Relaxed structures: TaPd

In TaPd, one Ta atom in 16 was replaced by Cd or Pb. All runs used one cell of 32 atoms, in which the atoms and the lattice relaxed.

Cd substituting for Ta in TaPd (P4/nmm), 1 in 16, relaxed in r2SCAN:
{"group": "I4mm", "cell": {"a": 9.281, "c": 12.205}, "sites": [["Cd", "2a", 0, 0, 0.9532], ["Pd", "2a", 0, 0, 0.1923], ["Pd", "2a", 0, 0, 0.6893], ["Pd", "4b", 0, 0.5, 0.1921], ["Pd", "8c", 0.2485, 0.2485, 0.1895], ["Pd", "8d", 0, 0.2502, 0.5594], ["Pd", "8d", 0, 0.2598, 0.0602], ["Ta", "2a", 0, 0, 0.4491], ["Ta", "4b", 0, 0.5, 0.4441], ["Ta", "8c", 0.248, 0.248, 0.9464], ["Ta", "8d", 0, 0.2488, 0.3033], ["Ta", "8d", 0, 0.2491, 0.8022]]}

Cd substituting for Ta in TaPd (P4/nmm), 1 in 16, relaxed in PBEsol:
{"group": "I4mm", "cell": {"a": 9.26, "c": 12.046}, "sites": [["Cd", "2a", 0, 0, 0.9527], ["Pd", "2a", 0, 0, 0.1921], ["Pd", "2a", 0, 0, 0.6885], ["Pd", "4b", 0, 0.5, 0.1915], ["Pd", "8c", 0.2487, 0.2487, 0.1891], ["Pd", "8d", 0, 0.2505, 0.5598], ["Pd", "8d", 0, 0.2592, 0.0607], ["Ta", "2a", 0, 0, 0.4491], ["Ta", "4b", 0, 0.5, 0.4442], ["Ta", "8c", 0.248, 0.248, 0.9465], ["Ta", "8d", 0, 0.2488, 0.3032], ["Ta", "8d", 0, 0.2492, 0.8021]]}

Cd substituting for Ta in TaPd (P4/nmm), 1 in 16, relaxed in HSE06:
{"group": "I4mm", "cell": {"a": 9.254, "c": 12.254}, "sites": [["Cd", "2a", 0, 0, 0.9538], ["Pd", "2a", 0, 0, 0.1922], ["Pd", "2a", 0, 0, 0.6893], ["Pd", "4b", 0, 0.5, 0.1924], ["Pd", "8c", 0.2485, 0.2485, 0.1895], ["Pd", "8d", 0, 0.2502, 0.5594], ["Pd", "8d", 0, 0.2603, 0.0601], ["Ta", "2a", 0, 0, 0.4495], ["Ta", "4b", 0, 0.5, 0.4441], ["Ta", "8c", 0.248, 0.248, 0.9465], ["Ta", "8d", 0, 0.2487, 0.303], ["Ta", "8d", 0, 0.2488, 0.802]]}

Pb substituting for Ta in TaPd (P4/nmm), 1 in 16, relaxed in r2SCAN:
{"group": "I4mm", "cell": {"a": 9.315, "c": 12.184}, "sites": [["Pb", "2a", 0, 0, 0.9552], ["Pd", "2a", 0, 0, 0.193], ["Pd", "2a", 0, 0, 0.6874], ["Pd", "4b", 0, 0.5, 0.1924], ["Pd", "8c", 0.2487, 0.2487, 0.1896], ["Pd", "8d", 0, 0.2507, 0.5596], ["Pd", "8d", 0, 0.2623, 0.0614], ["Ta", "2a", 0, 0, 0.4495], ["Ta", "4b", 0, 0.5, 0.4439], ["Ta", "8c", 0.2493, 0.2493, 0.946], ["Ta", "8d", 0, 0.2491, 0.3031], ["Ta", "8d", 0, 0.251, 0.801]]}

Pb substituting for Ta in TaPd (P4/nmm), 1 in 16, relaxed in PBEsol:
{"group": "I4mm", "cell": {"a": 9.29, "c": 12.039}, "sites": [["Pb", "2a", 0, 0, 0.9545], ["Pd", "2a", 0, 0, 0.1929], ["Pd", "2a", 0, 0, 0.6864], ["Pd", "4b", 0, 0.5, 0.1919], ["Pd", "8c", 0.2488, 0.2488, 0.1892], ["Pd", "8d", 0, 0.2511, 0.5601], ["Pd", "8d", 0, 0.2617, 0.0619], ["Ta", "2a", 0, 0, 0.4497], ["Ta", "4b", 0, 0.5, 0.4439], ["Ta", "8c", 0.2493, 0.2493, 0.9461], ["Ta", "8d", 0, 0.249, 0.3031], ["Ta", "8d", 0, 0.2512, 0.8008]]}

Pb substituting for Ta in TaPd (P4/nmm), 1 in 16, relaxed in HSE06:
{"group": "I4mm", "cell": {"a": 9.29, "c": 12.21}, "sites": [["Pb", "2a", 0, 0, 0.9554], ["Pd", "2a", 0, 0, 0.1927], ["Pd", "2a", 0, 0, 0.6879], ["Pd", "4b", 0, 0.5, 0.1922], ["Pd", "8c", 0.2488, 0.2488, 0.1896], ["Pd", "8d", 0, 0.2505, 0.5597], ["Pd", "8d", 0, 0.2613, 0.0611], ["Ta", "2a", 0, 0, 0.4496], ["Ta", "4b", 0, 0.5, 0.4445], ["Ta", "8c", 0.2493, 0.2493, 0.9463], ["Ta", "8d", 0, 0.2492, 0.3027], ["Ta", "8d", 0, 0.251, 0.8009]]}
